Relaxed structures: BiVO4

In BiVO4, every V atom was replaced by P, Nb or Ta. Each began in the structure of BiVO4, and the atoms and the lattice relaxed within its symmetry.

BiPO4 (Cmmm), unstable to distortion according to a learned potential, relaxed in PBE (VASP):
{"group": "Cmmm", "cell": {"a": 6.912, "b": 7.087, "c": 2.924}, "sites": [["Bi", "2c", 0, 0.5, 0.5], ["O", "4g", 0.2368, 0, 0], ["O", "4j", 0, 0.1631, 0.5], ["P", "2a", 0, 0, 0]]}

BiNbO4 (Cmmm), held on the lattice of BiVO4, relaxed in PBE (VASP):
{"group": "Cmmm", "cell": {"a": 7.04, "b": 7.132, "c": 3.139}, "sites": [["Bi", "2c", 0, 0.5, 0.5], ["Nb", "2a", 0, 0, 0], ["O", "4g", 0.2294, 0.5, 0], ["O", "4j", 0, 0.1784, 0.5]]}
